Cubic Lu4Co7Ge6 from first principles

The starting structure is that of Tm4Ir7Ge6 (Im-3m), with Ir replaced by Co, and Tm replaced by Lu.

VASP relaxed the atoms and the lattice in PBE, with PBE PAW potentials (Co, Ge_d, Lu_3), a 520 eV cutoff, Gaussian smearing of 0.1 eV and 5×5×5 k-points along the computed cell's own vectors. The spins are collinear and spin–orbit coupling is left out, so no moment has an orbital part. An atom's moment is the part within a sphere round it, so the atoms' moments needn't add up to the cell's.

Computing times, on virtual CPUs of a shared Intel Xeon server
Method | k-points | Work | Runs | Total CPU time
PBE (VASP) | 5×5×5 | 1 cell of 17 atoms, relaxed | 4 | 2.1 h
A total includes any relaxation, mostly from another method's geometry, and further runs for band edges, spin states, other properties or references, whose cells and meshes can differ.

The PBE formation energy is against the pure elements, each relaxed by the same method, and has no fitted corrections. In a test on known compounds, such values lay typically 0.05 eV per atom from measured enthalpies, and over 0.18 in one case of ten. It doesn't show whether the crystal is stable against other compounds.

The crystal is cubic (Im-3m). Its 17-atom cell in POSCAR format:
Lu4Co7Ge6
1.0
-4.0051 4.0051 4.0051
4.0051 -4.0051 4.0051
4.0051 4.0051 -4.0051
Co Ge Lu
7 6 4
Direct
0.75 0.25 0.5
0.75 0.5 0.25
0.5 0.25 0.75
0.25 0.5 0.75
0.25 0.75 0.5
0.5 0.75 0.25
0 0 0
0.6772 0.6772 0
0.3228 0 0.3228
0 0.3228 0.3228
0.3228 0.3228 0
0.6772 0 0.6772
0 0.6772 0.6772
0 0 0.5
0 0.5 0
0.5 0 0
0.5 0.5 0.5

Spin moments in μB, in the same order of atoms:
PBE: 0.00 0.00 0.00 0.00 0.00 0.00 0.00 0.00 0.00 0.00 0.00 0.00 0.00 0.00 0.00 0.00 0.00

Net spin moment of the 17-atom cell: PBE gives 0.00 μB
Formation energy: PBE gives −0.586 eV/atom
Volume: PBE gives 15.12 Å³ per atom

In PBE the state given has no atom with a moment of 0.1 μB or more, and no gap or one of under 0.1 eV. Its spins started with sizes of 2.5 μB on Co. The crystal was first relaxed from a start with parallel spins, and two other patterns of signs were then tried at that geometry. Both ended with much the same moments as the first. An order that wasn't tried may lie lower. The relaxation kept the symmetry of the atoms and their starting spins. Any distortions of under 0.02 Å were then averaged out.